Relaxed structures: NiSi

One point defect at a time was put into NiSi: Ni vacancy; N interstitial. The perfect cell has 32 atoms. Its lattice was held, and the atoms relaxed.

A neutral N interstitial in NiSi (P213), 32-atom cell, relaxed in PBEsol:
{"group": "R3", "cell": {"a": 12.637, "c": 7.739}, "sites": [["N", "3a", 0, 0, 0.3231], ["Ni", "3a", 0, 0, 0.079], ["Ni", "9b", 0.0041, 0.5041, 0.1568], ["Ni", "9b", 0.0508, 0.6988, 0.9529], ["Ni", "9b", 0.0524, 0.1995, 0.9453], ["Ni", "9b", 0.1426, 0.4285, 0.9704], ["Ni", "9b", 0.1534, 0.0214, 0.625], ["Si", "3a", 0, 0, 0.8061], ["Si", "9b", 0.0118, 0.875, 0.4091], ["Si", "9b", 0.0124, 0.3841, 0.3957], ["Si", "9b", 0.0175, 0.5062, 0.8565], ["Si", "9b", 0.0291, 0.8127, 0.7206], ["Si", "9b", 0.1878, 0.7209, 0.7237]]}
